Mg6YSc3Co4 (Cm)

Mg6YSc3Co4 was built from Mg3Y2Co2 (Cmmm) by replacing 75% of the Y by Sc in an ordered pattern.

How was it computed?
r2SCAN: meta-GGA DFT (our DFT code), gave the structure
HSE06: hybrid DFT (our DFT code), relaxed for itself
PBEsol: plane-wave DFT (our DFT code), relaxed for itself

Computing times, on virtual CPUs of a shared AMD EPYC server
Method | k-points | One run
r2SCAN (our DFT code) | 6×6×3 | 2.3 min on 1 CPU
r2SCAN (VASP) | 6×6×3 | not given
PBEsol (our DFT code) | 6×6×3 | 91 s on 1 CPU
r2SCAN+rVV10 (our DFT code) | 6×6×3 | 1.7 min on 1 CPU
HSEsol+SOC (our DFT code) | 6×6×3 | 12 min on 16 CPUs
HSE06 (our DFT code) | 6×6×3 | 1.7 min on 8 CPUs
PBEsol+DMFT (w2dynamics) | 8×8×4 | not given
One run is the wall time to compute the 14-atom cell from scratch, at fixed geometry with those k-points, plus any analysis of its bands, orbitals and charges, which differs between methods. DMFT's k-points and times are for primitive cells, which can have fewer atoms, and one run covers its bands and all the iterations of its loop.

The properties listed below are for a state with no moment on Co. HSE06 tends to make a metal's bands too wide and its moments too large, so a GGA is often nearer to measurement. The density of states is a broadened average over interpolated bands, and can be 20% or more from the value at the Fermi level itself.

What does the calculation predict?
Formation energy (eV/atom): r2SCAN gives −0.069, HSE06 gives 0.030, PBEsol gives −0.151
Volume per atom (Å³): r2SCAN gives 19.67, HSE06 gives 19.61, PBEsol gives 19.30
Density of states within 0.4 eV of E_F (states/eV per atom): r2SCAN gives 0.72, HSE06 gives 0.37, PBEsol gives 0.80

It has no band gap in r2SCAN. It has none in HSEsol+SOC or HSE06 either. Dynamical mean-field theory (PBEsol+DMFT in w2dynamics; U = 7.3 eV and J = 0.88 eV on Co d) describes the paramagnet at 600 K. Such results depend on U and J. The paramagnet is a Fermi liquid. It has a mass enhancement of 1.3 and no large unscreened d moment.

What is known of its stability?
Its r2SCAN energy of mixing from Mg3Y2Co2 and Mg3Sc2Co2 in the Cmmm structure is +12 meV/atom.

Where are the atoms?
The crystal is monoclinic (Cm). Its primitive cell in extended XYZ format, in Å:
14
Lattice="-3.5974 -0.001 3.6199 3.5974 0.001 3.6199 1.8017 10.5746 0" pbc="T T T"
Mg -3.587 0.022 3.62
Mg -0.012 0.012 3.62
Mg 0.002 8.787 5.435
Mg 0.002 8.787 1.805
Mg 1.799 1.856 5.414
Mg 1.799 1.856 1.826
Co 0.003 5.921 5.431
Co 0.003 5.921 1.808
Co 1.8 4.561 5.385
Co 1.8 4.561 1.854
Sc -0.01 3.82 3.62
Sc 3.609 3.816 3.62
Sc 1.8 6.716 3.62
Y -1.794 6.809 3.62